Relaxed structures: Ta2W3CrN6

In Ta2W3CrN6, every W atom was replaced by Ru or Hf. Each began in the structure of Ta2W3CrN6, and the atoms and the lattice relaxed within its symmetry.

Ta2W3CrN6 (C2/m), relaxed in BEEF-vdW (VASP):
{"group": "C2/m", "cell": {"a": 14.82, "b": 2.871, "c": 5.756, "beta": 90.03}, "sites": [["Cr", "2c", 0, 0, 0.5], ["N", "4i", 0.0526, 0.5, 0.2557], ["N", "4i", 0.1106, 0, 0.749], ["N", "4i", 0.2226, 0, 0.2529], ["Ta", "4i", 0.1607, 0.5, 0.4985], ["W", "2a", 0, 0, 0], ["W", "4i", 0.1653, 0.5, 0.999]]}

Ta2Ru3CrN6 (C2/m), unstable to distortion according to a learned potential, relaxed in PBEsol (VASP):
{"group": "C2/m", "cell": {"a": 14.935, "b": 2.873, "c": 5.439, "beta": 90.32}, "sites": [["Cr", "2c", 0, 0, 0.5], ["N", "4i", 0.0494, 0.5, 0.2614], ["N", "4i", 0.1096, 0, 0.747], ["N", "4i", 0.2238, 0, 0.2528], ["Ru", "2a", 0, 0, 0], ["Ru", "4i", 0.1634, 0.5, 0.9816], ["Ta", "4i", 0.1606, 0.5, 0.486]]}

Ta2Ru3CrN6 (C2/m), unstable to distortion according to a learned potential, relaxed in BEEF-vdW (VASP):
{"group": "C2/m", "cell": {"a": 15.209, "b": 2.927, "c": 5.499, "beta": 90.36}, "sites": [["Cr", "2c", 0, 0, 0.5], ["N", "4i", 0.0496, 0.5, 0.2641], ["N", "4i", 0.1108, 0, 0.7444], ["N", "4i", 0.2238, 0, 0.2623], ["Ru", "2a", 0, 0, 0], ["Ru", "4i", 0.1642, 0.5, 0.9741], ["Ta", "4i", 0.1598, 0.5, 0.4813]]}

Ta2Hf3CrN6 (C2/m), relaxed in PBEsol (VASP):
{"group": "C2/m", "cell": {"a": 15.229, "b": 2.991, "c": 5.674, "beta": 90.2}, "sites": [["Cr", "2c", 0, 0, 0.5], ["Hf", "2a", 0, 0, 0], ["Hf", "4i", 0.1682, 0.5, 0.9975], ["N", "4i", 0.0508, 0.5, 0.7392], ["N", "4i", 0.1104, 0, 0.259], ["N", "4i", 0.2208, 0, 0.7242], ["Ta", "4i", 0.154, 0.5, 0.4995]]}

Ta2Hf3CrN6 (C2/m), relaxed in BEEF-vdW (VASP):
{"group": "C2/m", "cell": {"a": 15.439, "b": 3.03, "c": 5.73, "beta": 90.23}, "sites": [["Cr", "2c", 0, 0, 0.5], ["Hf", "2a", 0, 0, 0], ["Hf", "4i", 0.1688, 0.5, 0.9974], ["N", "4i", 0.0516, 0.5, 0.7426], ["N", "4i", 0.1111, 0, 0.2581], ["N", "4i", 0.2203, 0, 0.7205], ["Ta", "4i", 0.1529, 0.5, 0.5002]]}

Ta2Hf3CrN6 (C2/m), held on the lattice of Ta2W3CrN6, relaxed in r2SCAN (VASP):
{"group": "C2/m", "cell": {"a": 14.759, "b": 2.856, "c": 5.721, "beta": 90.04}, "sites": [["Cr", "2c", 0, 0, 0.5], ["Hf", "2a", 0, 0, 0], ["Hf", "4i", 0.1683, 0.5, 0.0051], ["N", "4i", 0.0511, 0.5, 0.2626], ["N", "4i", 0.1103, 0, 0.7441], ["N", "4i", 0.222, 0, 0.2791], ["Ta", "4i", 0.1541, 0.5, 0.5024]]}

Ta2Hf3CrN6 (C2/m), held on the lattice of Ta2W3CrN6, relaxed in PBEsol (VASP):
{"group": "C2/m", "cell": {"a": 14.67, "b": 2.841, "c": 5.689, "beta": 90.02}, "sites": [["Cr", "2c", 0, 0, 0.5], ["Hf", "2a", 0, 0, 0], ["Hf", "4i", 0.1674, 0.5, 0.0037], ["N", "4i", 0.0502, 0.5, 0.2661], ["N", "4i", 0.1094, 0, 0.7414], ["N", "4i", 0.2225, 0, 0.2736], ["Ta", "4i", 0.1557, 0.5, 0.5019]]}

Ta2Hf3CrN6 (C2/m), held on the lattice of Ta2W3CrN6, relaxed in BEEF-vdW (VASP):
{"group": "C2/m", "cell": {"a": 14.821, "b": 2.871, "c": 5.756, "beta": 90.04}, "sites": [["Cr", "2c", 0, 0, 0.5], ["Hf", "2a", 0, 0, 0], ["Hf", "4i", 0.1678, 0.5, 0.0046], ["N", "4i", 0.0509, 0.5, 0.2643], ["N", "4i", 0.1102, 0, 0.7426], ["N", "4i", 0.2221, 0, 0.2773], ["Ta", "4i", 0.1547, 0.5, 0.5022]]}
